Relaxed structures: Y3Cu3Sb4

In Y3Cu3Sb4, one Sb atom in 16 was replaced by P, S or As. All runs used one cell of 40 atoms, in which the atoms and the lattice relaxed.

P substituting for Sb in Y3Cu3Sb4 (I-43d), 1 in 16, relaxed in r2SCAN:
{"group": "R3", "cell": {"a": 13.446, "c": 16.585}, "sites": [["Cu", "9b", 0.0401, 0.1964, 0.2065], ["Cu", "9b", 0.0414, 0.8328, 0.4589], ["Cu", "9b", 0.0424, 0.2101, 0.708], ["Cu", "9b", 0.0437, 0.8336, 0.9573], ["P", "3a", 0, 0, 0.1809], ["Sb", "3a", 0, 0, 0.4238], ["Sb", "3a", 0, 0, 0.6714], ["Sb", "3a", 0, 0, 0.9219], ["Sb", "9b", 0.0487, 0.446, 0.5257], ["Sb", "9b", 0.0517, 0.6046, 0.2757], ["Sb", "9b", 0.0534, 0.605, 0.7752], ["Sb", "9b", 0.0534, 0.4486, 0.0254], ["Y", "9b", 0.1635, 0.4545, 0.2081], ["Y", "9b", 0.1663, 0.708, 0.4578], ["Y", "9b", 0.1715, 0.462, 0.7101], ["Y", "9b", 0.1717, 0.7086, 0.9587]]}

P substituting for Sb in Y3Cu3Sb4 (I-43d), 1 in 16, relaxed in PBEsol:
{"group": "R3", "cell": {"a": 13.286, "c": 16.378}, "sites": [["Cu", "9b", 0.0396, 0.1964, 0.2068], ["Cu", "9b", 0.0416, 0.833, 0.4587], ["Cu", "9b", 0.0426, 0.2102, 0.708], ["Cu", "9b", 0.0435, 0.8335, 0.9574], ["P", "3a", 0, 0, 0.1781], ["Sb", "3a", 0, 0, 0.4214], ["Sb", "3a", 0, 0, 0.6689], ["Sb", "3a", 0, 0, 0.9193], ["Sb", "9b", 0.0505, 0.4447, 0.5265], ["Sb", "9b", 0.0532, 0.6074, 0.2765], ["Sb", "9b", 0.0547, 0.6079, 0.7762], ["Sb", "9b", 0.0548, 0.4467, 0.0261], ["Y", "9b", 0.1639, 0.4547, 0.2081], ["Y", "9b", 0.1667, 0.7083, 0.4579], ["Y", "9b", 0.1705, 0.7081, 0.9585], ["Y", "9b", 0.1717, 0.4627, 0.7102]]}

P substituting for Sb in Y3Cu3Sb4 (I-43d), 1 in 16, relaxed in HSE06:
{"group": "R3", "cell": {"a": 13.444, "c": 16.576}, "sites": [["Cu", "9b", 0.0402, 0.1974, 0.2067], ["Cu", "9b", 0.0413, 0.8328, 0.4588], ["Cu", "9b", 0.0424, 0.2102, 0.708], ["Cu", "9b", 0.0437, 0.8335, 0.9573], ["P", "3a", 0, 0, 0.1797], ["Sb", "3a", 0, 0, 0.4227], ["Sb", "3a", 0, 0, 0.6704], ["Sb", "3a", 0, 0, 0.9209], ["Sb", "9b", 0.0496, 0.4454, 0.526], ["Sb", "9b", 0.0523, 0.6059, 0.2761], ["Sb", "9b", 0.054, 0.6063, 0.7756], ["Sb", "9b", 0.0541, 0.4479, 0.0258], ["Y", "9b", 0.1636, 0.4546, 0.2081], ["Y", "9b", 0.1663, 0.708, 0.4578], ["Y", "9b", 0.1715, 0.7085, 0.9585], ["Y", "9b", 0.1718, 0.4623, 0.7102]]}

S substituting for Sb in Y3Cu3Sb4 (I-43d), 1 in 16, relaxed in r2SCAN:
{"group": "R3", "cell": {"a": 13.466, "c": 16.595}, "sites": [["Cu", "9b", 0.0401, 0.8313, 0.4591], ["Cu", "9b", 0.0408, 0.2074, 0.7082], ["Cu", "9b", 0.0416, 0.8327, 0.9576], ["Cu", "9b", 0.0418, 0.2024, 0.2059], ["S", "3a", 0, 0, 0.1916], ["Sb", "3a", 0, 0, 0.4233], ["Sb", "3a", 0, 0, 0.6705], ["Sb", "3a", 0, 0, 0.9232], ["Sb", "9b", 0.0485, 0.4464, 0.5255], ["Sb", "9b", 0.0531, 0.6062, 0.2759], ["Sb", "9b", 0.0539, 0.4498, 0.0258], ["Sb", "9b", 0.0565, 0.6075, 0.7752], ["Y", "9b", 0.1612, 0.4537, 0.7045], ["Y", "9b", 0.1639, 0.4558, 0.2081], ["Y", "9b", 0.166, 0.7074, 0.4583], ["Y", "9b", 0.1696, 0.7089, 0.9596]]}

S substituting for Sb in Y3Cu3Sb4 (I-43d), 1 in 16, relaxed in PBEsol:
{"group": "R3", "cell": {"a": 13.302, "c": 16.384}, "sites": [["Cu", "9b", 0.0404, 0.8317, 0.459], ["Cu", "9b", 0.0407, 0.2004, 0.2063], ["Cu", "9b", 0.0412, 0.208, 0.7081], ["Cu", "9b", 0.0418, 0.8331, 0.9577], ["S", "3a", 0, 0, 0.1866], ["Sb", "3a", 0, 0, 0.4208], ["Sb", "3a", 0, 0, 0.6678], ["Sb", "3a", 0, 0, 0.9202], ["Sb", "9b", 0.0503, 0.4451, 0.5263], ["Sb", "9b", 0.0543, 0.6088, 0.2767], ["Sb", "9b", 0.0552, 0.4479, 0.0263], ["Sb", "9b", 0.0565, 0.7805, 0.1096], ["Y", "9b", 0.1634, 0.4555, 0.7058], ["Y", "9b", 0.1637, 0.4553, 0.208], ["Y", "9b", 0.1663, 0.7077, 0.4582], ["Y", "9b", 0.1685, 0.7086, 0.9595]]}

S substituting for Sb in Y3Cu3Sb4 (I-43d), 1 in 16, relaxed in HSE06:
{"group": "R3", "cell": {"a": 13.461, "c": 16.604}, "sites": [["Cu", "9b", 0.0401, 0.8314, 0.4592], ["Cu", "9b", 0.0408, 0.2072, 0.7082], ["Cu", "9b", 0.0413, 0.8324, 0.9577], ["Cu", "9b", 0.0417, 0.2016, 0.2058], ["S", "3a", 0, 0, 0.1921], ["Sb", "3a", 0, 0, 0.4227], ["Sb", "3a", 0, 0, 0.67], ["Sb", "3a", 0, 0, 0.9223], ["Sb", "9b", 0.0487, 0.446, 0.5257], ["Sb", "9b", 0.0538, 0.6072, 0.2762], ["Sb", "9b", 0.0544, 0.4493, 0.0259], ["Sb", "9b", 0.057, 0.6088, 0.7755], ["Y", "9b", 0.1602, 0.4532, 0.7037], ["Y", "9b", 0.1637, 0.4555, 0.2081], ["Y", "9b", 0.1661, 0.7076, 0.4583], ["Y", "9b", 0.1699, 0.709, 0.9601]]}

As substituting for Sb in Y3Cu3Sb4 (I-43d), 1 in 16, relaxed in r2SCAN:
{"group": "R3", "cell": {"a": 13.475, "c": 16.57}, "sites": [["As", "3a", 0, 0, 0.1767], ["Cu", "9b", 0.0412, 0.2025, 0.2075], ["Cu", "9b", 0.0413, 0.8328, 0.4585], ["Cu", "9b", 0.0423, 0.2096, 0.7081], ["Cu", "9b", 0.0432, 0.8336, 0.9577], ["Sb", "3a", 0, 0, 0.4228], ["Sb", "3a", 0, 0, 0.6716], ["Sb", "3a", 0, 0, 0.9219], ["Sb", "9b", 0.0503, 0.4468, 0.5259], ["Sb", "9b", 0.0517, 0.6045, 0.2758], ["Sb", "9b", 0.0529, 0.4483, 0.0257], ["Sb", "9b", 0.053, 0.6046, 0.7755], ["Y", "9b", 0.1647, 0.4562, 0.2082], ["Y", "9b", 0.1664, 0.7081, 0.458], ["Y", "9b", 0.1703, 0.7085, 0.9581], ["Y", "9b", 0.1705, 0.4612, 0.71]]}

As substituting for Sb in Y3Cu3Sb4 (I-43d), 1 in 16, relaxed in PBEsol:
{"group": "R3", "cell": {"a": 13.315, "c": 16.368}, "sites": [["As", "3a", 0, 0, 0.1739], ["Cu", "9b", 0.0408, 0.2023, 0.2076], ["Cu", "9b", 0.0414, 0.8329, 0.4585], ["Cu", "9b", 0.0424, 0.2097, 0.7081], ["Cu", "9b", 0.0429, 0.8335, 0.9578], ["Sb", "3a", 0, 0, 0.4205], ["Sb", "3a", 0, 0, 0.6692], ["Sb", "3a", 0, 0, 0.9195], ["Sb", "9b", 0.0519, 0.4454, 0.5267], ["Sb", "9b", 0.0532, 0.6074, 0.2766], ["Sb", "9b", 0.0543, 0.4465, 0.0265], ["Sb", "9b", 0.0544, 0.6076, 0.7764], ["Y", "9b", 0.1649, 0.4563, 0.2082], ["Y", "9b", 0.1667, 0.7083, 0.458], ["Y", "9b", 0.1694, 0.7083, 0.958], ["Y", "9b", 0.1704, 0.4615, 0.7099]]}

As substituting for Sb in Y3Cu3Sb4 (I-43d), 1 in 16, relaxed in HSE06:
{"group": "R3", "cell": {"a": 13.472, "c": 16.565}, "sites": [["As", "3a", 0, 0, 0.1755], ["Cu", "9b", 0.0412, 0.2027, 0.2076], ["Cu", "9b", 0.0413, 0.8328, 0.4585], ["Cu", "9b", 0.0423, 0.2097, 0.7081], ["Cu", "9b", 0.0432, 0.8335, 0.9577], ["Sb", "3a", 0, 0, 0.4218], ["Sb", "3a", 0, 0, 0.6706], ["Sb", "3a", 0, 0, 0.9209], ["Sb", "9b", 0.051, 0.4461, 0.5262], ["Sb", "9b", 0.0524, 0.6058, 0.2762], ["Sb", "9b", 0.0536, 0.4476, 0.0261], ["Sb", "9b", 0.0537, 0.606, 0.7759], ["Y", "9b", 0.1648, 0.4563, 0.2082], ["Y", "9b", 0.1664, 0.7081, 0.458], ["Y", "9b", 0.17, 0.7085, 0.9581], ["Y", "9b", 0.1706, 0.4614, 0.71]]}
